Relaxed structures: CoAgAl4

Films of CoAgAl4 with (11-20) faces were cut to different thicknesses. Each has the bulk's composition, and bare surfaces. Indices refer to the conventional cell of the ordered crystal (R-3m). On the cubic axes of the simpler crystal in which Co and Ag aren't told apart, (11-20) is of the type {110}. The in-plane lattice was held at the bulk's, and all atoms relaxed.

The (11-20) surface of CoAgAl4 (R-3m), 4.1 Å film, relaxed in PBE:
12
Lattice="7.2948 -0.0021 0 -2.3483 6.7763 0 0 0 15.0695" pbc="T T F"
Ag 3.647 -0.001 6.085
Al 6.074 1.136 6.447
Al -1.127 5.638 6.447
Al 3.799 2.741 6.726
Al 1.147 4.033 6.726
Co -1.174 3.388 7.041
Co 0 0 8.029
Al 2.322 0.645 8.343
Al 2.625 6.13 8.343
Al 0.047 2.25 8.622
Al 4.899 4.524 8.622
Ag 2.473 3.387 8.984

The (11-20) surface of CoAgAl4 (R-3m), 6.2 Å film, relaxed in PBE:
18
Lattice="7.2948 -0.0021 0 -2.3483 6.7763 0 0 0 17.139" pbc="T T F"
Ag 3.647 -0.001 6.385
Al 3.828 2.779 6.364
Al 1.119 3.995 6.364
Co -1.174 3.388 6.555
Al 6.161 1.027 6.725
Al -1.214 5.747 6.725
Co 0 0 8.569
Al 2.275 0.792 8.569
Al -0.084 2.603 8.569
Ag 2.473 3.387 8.569
Al 5.03 4.171 8.569
Al 2.672 5.983 8.569
Al 6.161 1.027 10.414
Al -1.214 5.747 10.414
Co -1.174 3.388 10.584
Ag 3.647 -0.001 10.754
Al 3.828 2.779 10.775
Al 1.119 3.995 10.775

The (11-20) surface of CoAgAl4 (R-3m), 8.3 Å film, relaxed in PBE:
24
Lattice="7.2948 -0.0021 0 -2.3483 6.7763 0 0 0 19.2085" pbc="T T F"
Ag 3.647 -0.001 6.29
Al 3.872 2.71 6.529
Al 1.075 4.065 6.529
Al 6.219 1.051 6.646
Al -1.272 5.723 6.646
Co -1.174 3.388 6.651
Al 2.242 0.792 8.433
Al 2.705 5.982 8.433
Co 0 0 8.467
Al -0.124 2.542 8.666
Ag 2.473 3.387 8.679
Al 5.07 4.232 8.666
Ag 3.647 -0.001 10.53
Al 6.244 0.844 10.543
Al -1.298 5.931 10.543
Co -1.174 3.388 10.741
Al 3.879 2.594 10.776
Al 1.068 4.18 10.776
Co 0 0 12.558
Al -0.098 2.335 12.562
Al 5.045 4.439 12.562
Al 2.249 0.676 12.68
Al 2.698 6.098 12.68
Ag 2.473 3.387 12.918
